Relaxed structures: MnTiSe3

One point defect at a time was put into MnTiSe3: Ti vacancy; Se vacancy (next to 3 Mn). The perfect cell has 30 atoms. Its lattice was held, and the atoms relaxed.

MnTiSe3 (P1), spin-polarized, relaxed in r2SCAN+rVV10:
30
Lattice="-7.3198 0.1214 -0.235 -1.9877 9.3569 -0.235 3.4177 -4.0256 -9.2607" pbc="T T T"
Se -5.619 5.295 -9.538
Se -3.736 2.156 -9.42
Se -1.959 5.234 -9.42
Se -1.854 -0.983 -9.303
Se -0.076 2.095 -9.303
Se 1.806 -1.044 -9.185
Ti -3.861 4.281 -7.88
Ti -3.756 -1.937 -7.762
Ti -1.978 1.141 -7.762
Ti -0.201 4.22 -7.762
Ti -0.096 -1.998 -7.645
Ti 1.682 1.081 -7.645
Se -5.732 3.309 -6.48
Se -3.955 6.387 -6.48
Se -3.849 0.17 -6.362
Se -2.072 3.248 -6.362
Se -0.295 6.327 -6.362
Se -0.19 0.109 -6.245
Se -5.83 5.419 -3.488
Se -5.725 -0.798 -3.371
Se -3.947 2.28 -3.371
Se -2.17 5.359 -3.371
Se -2.065 -0.859 -3.253
Se -0.287 2.22 -3.253
Mn -5.936 7.533 -2.277
Mn -5.83 1.315 -2.159
Mn -4.053 4.394 -2.159
Mn -2.276 7.472 -2.159
Mn -2.17 1.254 -2.042
Mn -0.393 4.333 -2.042

MnTiSe3 (P1), spin-polarized, relaxed in rVV10:
30
Lattice="-7.3341 0.1038 -0.2906 -1.9684 9.3975 -0.2906 3.3456 -3.9969 -9.2828" pbc="T T T"
Se -5.636 5.318 -9.686
Se -3.757 2.168 -9.541
Se -1.969 5.266 -9.541
Se -1.879 -0.982 -9.396
Se -0.09 2.116 -9.396
Se 1.788 -1.034 -9.251
Ti -3.901 4.316 -7.975
Ti -3.811 -1.932 -7.83
Ti -2.023 1.166 -7.83
Ti -0.234 4.264 -7.83
Ti -0.144 -1.983 -7.684
Ti 1.644 1.114 -7.684
Se -5.774 3.334 -6.542
Se -3.986 6.432 -6.542
Se -3.896 0.184 -6.397
Se -2.107 3.282 -6.397
Se -0.319 6.38 -6.397
Se -0.229 0.132 -6.251
Se -5.875 5.458 -3.587
Se -5.785 -0.789 -3.442
Se -3.997 2.309 -3.442
Se -2.208 5.407 -3.442
Se -2.118 -0.841 -3.297
Se -0.329 2.257 -3.297
Mn -5.987 7.588 -2.383
Mn -5.897 1.34 -2.237
Mn -4.108 4.438 -2.237
Mn -2.32 7.536 -2.237
Mn -2.23 1.289 -2.092
Mn -0.441 4.387 -2.092

A neutral Ti vacancy in MnTiSe3 (P1), 30-atom cell, spin-polarized, relaxed in r2SCAN+rVV10:
29
Lattice="-7.3198 0.1214 -0.235 -1.9877 9.3569 -0.235 3.4177 -4.0256 -9.2607" pbc="T T T"
Se -5.711 5.291 -9.669
Se -3.833 2.232 -9.456
Se -2.058 5.313 -9.468
Se -1.952 -0.874 -9.44
Se -0.185 2.261 -9.3
Ti -3.96 4.442 -7.882
Ti -2.213 1.155 -7.79
Ti -0.217 -1.967 -7.67
Ti 1.589 1.162 -7.667
Ti -0.283 4.439 -7.744
Se -4.028 6.446 -6.607
Se -4.006 0.214 -6.529
Se -2.157 3.316 -6.465
Se -5.822 3.408 -6.545
Se -0.369 6.489 -6.544
Se -0.305 0.183 -6.348
Se -3.892 2.135 -3.364
Se -5.636 -0.964 -3.258
Se -0.188 2.146 -3.276
Se -5.438 5.194 -3.251
Se -1.913 -0.976 -3.198
Se -2.006 5.288 -3.201
Mn -5.753 7.405 -2.207
Mn -5.781 1.22 -2.06
Mn -2.063 1.171 -2.05
Mn -7.462 4.29 -2.138
Mn -2.147 7.382 -1.932
Mn -3.686 4.11 -1.839
Se -1.941 3.191 -0.179

A neutral Ti vacancy in MnTiSe3 (P1), 30-atom cell, spin-polarized, relaxed in rVV10:
29
Lattice="-7.3341 0.1038 -0.2906 -1.9684 9.3975 -0.2906 3.3456 -3.9969 -9.2828" pbc="T T T"
Se -5.715 5.296 -9.818
Se -3.818 2.222 -9.563
Se -2.049 5.328 -9.558
Se -1.931 -0.917 -9.507
Se -0.145 2.239 -9.405
Ti -3.973 4.452 -7.964
Ti -2.222 1.154 -7.836
Ti -0.303 4.489 -7.8
Ti -0.275 -1.987 -7.676
Ti 1.592 1.199 -7.687
Se -4.021 0.178 -6.567
Se -5.857 3.42 -6.592
Se -4.077 6.483 -6.645
Se -0.356 6.536 -6.563
Se -2.178 3.326 -6.491
Se -0.315 0.193 -6.344
Se -3.966 2.202 -3.465
Se -5.746 -0.883 -3.39
Se -2.098 5.359 -3.372
Se -0.234 2.23 -3.321
Se -5.53 5.237 -3.259
Se -2.016 -0.943 -3.185
Mn -5.923 7.495 -2.36
Mn -7.651 4.404 -2.317
Mn -5.874 1.29 -2.136
Mn -2.167 1.271 -2.136
Mn -2.179 7.44 -2.049
Mn -3.636 4.101 -1.882
Se -1.824 3.138 -0.243
